Computed properties of LiAuH2F4 (C2/m)

This crystal was built from LiCuH2F4 (C2/m; itself made from LiF2H by substitution) by replacing Cu by Au.

How was it computed?
We optimised the atoms and lattice with plane-wave PBEsol in VASP, keeping the symmetry. We then ran the hybrid HSE06 (VASP) and r2SCAN (GPAW) on the result. For comparison we relaxed it with the machine-learned potential SevenNet-l3i5+D3(BJ).

Computing times, on virtual CPUs of a shared server
Method | k-points | One run
PBEsol (VASP) | 9×9×5 | not given
r2SCAN (GPAW) | 9×9×5 | 7.9 min on 2 CPUs
HSE06 (VASP) | 5×5×3 | not given
SevenNet-l3i5+D3(BJ) | n/a | under 1 s on 1 CPU
One run is the wall time to compute the 8-atom cell from scratch, at fixed geometry with those k-points, plus any analysis of its bands, orbitals and charges, which differs between methods.

The HSE06 k-mesh misses a band edge, which was reached by a step of 0.53 eV along the PBEsol bands.

Where are the atoms?
The crystal is monoclinic (C2/m). Its primitive cell in extended XYZ format, in Å:
8
Lattice="4.7416 -1.4714 0.6429 4.7416 1.4714 0.6429 -0.3677 0 6.3449" pbc="T T T"
H 2.353 0 5.596
H 6.763 0 2.035
Li 0 0 0
F 3.737 0 5.701
F 1.358 0 5.477
F 7.757 0 2.154
F 5.378 0 1.929
Au 4.558 0 3.815

Li has 6 F at 1.93 to 2.06 Å.

What does the calculation predict?
Property | Method and value
Band gap (eV) | PBEsol gives 1.29, HSE06 gives 2.76, r2SCAN gives 1.66
Formation energy (eV/atom) | PBEsol gives −1.677, SevenNet-l3i5+D3(BJ) gives −1.680
Volume per atom (Å³) | PBEsol gives 11.15, SevenNet-l3i5+D3(BJ) gives 11.53
Harmonic-mean electron mass (m_e) | PBEsol gives 1.349
Harmonic-mean hole mass (m_e) | PBEsol gives 0.88

In PBEsol the gap is indirect; the valence edge is mainly Au d. Local-orbital PBE in the program SIESTA disagrees on the harmonic-mean hole mass, giving 1.16 m_e.

What is known of its stability?
At 0 K, SevenNet-l3i5+D3(BJ) finds almost no stiffness against one strain.